Relaxed structures: Ba2SrS3

Films of Ba2SrS3 were cut with (001), (010) or (100) faces. Each has the bulk's composition, and bare surfaces. Indices refer to the conventional cell of the ordered crystal (Immm). On the cubic axes of the simpler crystal in which Sr and Ba aren't told apart, (001) is of the type {110}, (010) is of the type {100} and (100) is of the type {110}. The in-plane lattice was held at the bulk's, and all atoms relaxed.

The (001) surface of Ba2SrS3 (Immm), 13.2 Å film, relaxed in HSE06:
12
Lattice="6.3029 0 0 0 4.4357 0 0 0 24.0099" pbc="T T F"
Ba 0 0 6.575
S 3.151 0 6.65
S 0 2.218 8.603
Sr 3.151 2.218 8.58
S 3.151 0 10.829
Ba 0 0 10.931
Ba 3.151 2.218 13.079
S 0 2.218 13.181
Sr 0 0 15.43
S 3.151 0 15.407
S 0 2.218 17.36
Ba 3.151 2.218 17.435

The (001) surface of Ba2SrS3 (Immm), 13.2 Å film, relaxed in PBEsol:
12
Lattice="6.2299 0 0 0 4.384 0 0 0 24.0099" pbc="T T F"
Ba 0 0 6.622
S 3.115 0 6.724
S 0 2.192 8.64
Sr 3.115 2.192 8.635
S 3.115 0 10.847
Ba 0 0 10.938
Ba 3.115 2.192 13.072
S 0 2.192 13.163
Sr 0 0 15.375
S 3.115 0 15.37
S 0 2.192 17.286
Ba 3.115 2.192 17.388

The (001) surface of Ba2SrS3 (Immm), 13.2 Å film, relaxed in r2SCAN:
12
Lattice="6.3167 0 0 0 4.4444 0 0 0 24.0099" pbc="T T F"
Ba 0 0 6.554
S 3.158 0 6.645
S 0 2.222 8.598
Sr 3.158 2.222 8.58
S 3.158 0 10.82
Ba 0 0 10.926
Ba 3.158 2.222 13.083
S 0 2.222 13.19
Sr 0 0 15.43
S 3.158 0 15.412
S 0 2.222 17.365
Ba 3.158 2.222 17.456

The (010) surface of Ba2SrS3 (Immm), 9.3 Å film, relaxed in HSE06:
18
Lattice="13.3511 0 0 0 4.4357 0 0 0 19.2298" pbc="T T F"
S 4.56 0 6.478
S 8.791 0 6.478
Ba 2.254 2.218 6.497
Ba 11.097 2.218 6.497
S 0 0 6.562
Sr 6.676 2.218 6.615
Sr 0 0 9.615
Ba 4.432 0 9.615
Ba 8.919 0 9.615
S 2.133 2.218 9.615
S 6.676 2.218 9.615
S 11.218 2.218 9.615
Sr 6.676 2.218 12.615
S 0 0 12.668
Ba 2.254 2.218 12.733
Ba 11.097 2.218 12.733
S 4.56 0 12.751
S 8.791 0 12.751

The (010) surface of Ba2SrS3 (Immm), 9.3 Å film, relaxed in PBEsol:
18
Lattice="13.1974 0 0 0 4.384 0 0 0 19.2298" pbc="T T F"
S 4.507 0 6.517
S 8.69 0 6.517
Ba 2.23 2.192 6.53
Ba 10.968 2.192 6.53
S 0 0 6.609
Sr 6.599 2.192 6.648
Sr 0 0 9.615
Ba 4.378 0 9.615
Ba 8.82 0 9.615
S 2.108 2.192 9.615
S 6.599 2.192 9.615
S 11.09 2.192 9.615
S 0 0 12.621
Sr 6.599 2.192 12.582
S 4.507 0 12.713
S 8.69 0 12.713
Ba 2.23 2.192 12.7
Ba 10.968 2.192 12.7

The (010) surface of Ba2SrS3 (Immm), 9.3 Å film, relaxed in r2SCAN:
18
Lattice="13.3829 0 0 0 4.4444 0 0 0 19.2298" pbc="T T F"
S 4.576 0 6.473
S 8.807 0 6.473
Ba 2.261 2.222 6.485
Ba 11.122 2.222 6.485
S 0 0 6.561
Sr 6.691 2.222 6.609
Sr 0 0 9.615
Ba 4.439 0 9.615
Ba 8.944 0 9.615
S 2.134 2.222 9.615
S 6.691 2.222 9.615
S 11.249 2.222 9.615
Sr 6.691 2.222 12.621
S 0 0 12.669
Ba 2.261 2.222 12.745
Ba 11.122 2.222 12.745
S 4.576 0 12.757
S 8.807 0 12.757

The (100) surface of Ba2SrS3 (Immm), 11.0 Å film, relaxed in HSE06:
30
Lattice="13.3511 0 0 0 6.3029 0 0 0 21.7678" pbc="T T F"
S 6.676 0 6.487
Ba 2.23 3.151 6.528
Ba 11.121 3.151 6.528
S 2.137 0 6.578
S 11.214 0 6.578
Sr 6.676 3.151 6.73
Sr 0 0 8.598
Ba 4.438 0 8.595
Ba 8.913 0 8.595
S 0 3.151 8.574
S 4.523 3.151 8.63
S 8.828 3.151 8.63
S 2.104 0 10.884
S 6.676 0 10.884
S 11.247 0 10.884
Ba 2.192 3.151 10.884
Sr 6.676 3.151 10.884
Ba 11.159 3.151 10.884
S 4.523 3.151 13.137
S 8.828 3.151 13.137
Sr 0 0 13.17
Ba 4.438 0 13.173
Ba 8.913 0 13.173
S 0 3.151 13.194
Sr 6.676 3.151 15.037
S 2.137 0 15.19
S 11.214 0 15.19
Ba 2.23 3.151 15.24
Ba 11.121 3.151 15.24
S 6.676 0 15.281

The (100) surface of Ba2SrS3 (Immm), 11.0 Å film, relaxed in PBEsol:
30
Lattice="13.1974 0 0 0 6.2299 0 0 0 21.7678" pbc="T T F"
S 6.599 0 6.541
S 2.109 0 6.634
S 11.088 0 6.634
Ba 2.205 3.115 6.567
Ba 10.992 3.115 6.567
Sr 6.599 3.115 6.766
Sr 0 0 8.636
Ba 4.384 0 8.631
Ba 8.813 0 8.631
S 0 3.115 8.6
S 4.467 3.115 8.659
S 8.73 3.115 8.659
S 2.08 0 10.884
S 6.599 0 10.884
S 11.117 0 10.884
Ba 2.168 3.115 10.884
Sr 6.599 3.115 10.884
Ba 11.03 3.115 10.884
Sr 0 0 13.132
Ba 4.384 0 13.137
Ba 8.813 0 13.137
S 4.467 3.115 13.109
S 8.73 3.115 13.109
S 0 3.115 13.168
Sr 6.599 3.115 15.002
S 2.109 0 15.134
S 11.088 0 15.134
S 6.599 0 15.227
Ba 2.205 3.115 15.201
Ba 10.992 3.115 15.201

The (100) surface of Ba2SrS3 (Immm), 11.0 Å film, relaxed in r2SCAN:
30
Lattice="13.3829 0 0 0 6.3167 0 0 0 21.7678" pbc="T T F"
S 6.691 0 6.476
Ba 2.236 3.158 6.51
Ba 11.147 3.158 6.51
S 2.138 0 6.573
S 11.245 0 6.573
Sr 6.691 3.158 6.718
Sr 0 0 8.599
Ba 4.447 0 8.595
Ba 8.936 0 8.595
S 0 3.158 8.57
S 4.538 3.158 8.63
S 8.845 3.158 8.63
S 2.106 0 10.884
S 6.691 0 10.884
S 11.277 0 10.884
Ba 2.199 3.158 10.884
Sr 6.691 3.158 10.884
Ba 11.184 3.158 10.884
S 4.538 3.158 13.138
S 8.845 3.158 13.138
Sr 0 0 13.169
Ba 4.447 0 13.173
Ba 8.936 0 13.173
S 0 3.158 13.197
Sr 6.691 3.158 15.05
S 2.138 0 15.195
S 11.245 0 15.195
S 6.691 0 15.292
Ba 2.236 3.158 15.257
Ba 11.147 3.158 15.257
